Relaxed structures: MgZn3O4

In MgZn3O4, a fraction x of the Mg atoms was replaced by Cd. Every composition used one cell of 16 atoms with 2 of these sites, and the atoms and the lattice relaxed.

MgCdZn6O8 (Cm), relaxed in PBEsol (VASP):
{"group": "Cm", "cell": {"a": 10.558, "b": 6.568, "c": 7.751, "beta": 132.68}, "sites": [["Cd", "2a", 0.4146, 0.5, 0.3392], ["Mg", "2a", 0.419, 0, 0.331], ["O", "2a", 0.1388, 0.5, 0.6664], ["O", "2a", 0.1656, 0, 0.6909], ["O", "2a", 0.2067, 0.5, 0.3358], ["O", "2a", 0.2287, 0, 0.3318], ["O", "4b", 0.3908, 0.2362, 0.1546], ["O", "4b", 0.4781, 0.253, 0.8317], ["Zn", "2a", 0.3312, 0.5, 0.6739], ["Zn", "2a", 0.3404, 0, 0.6678], ["Zn", "4b", 0.0804, 0.2458, 0.162], ["Zn", "4b", 0.1677, 0.2496, 0.8334]]}
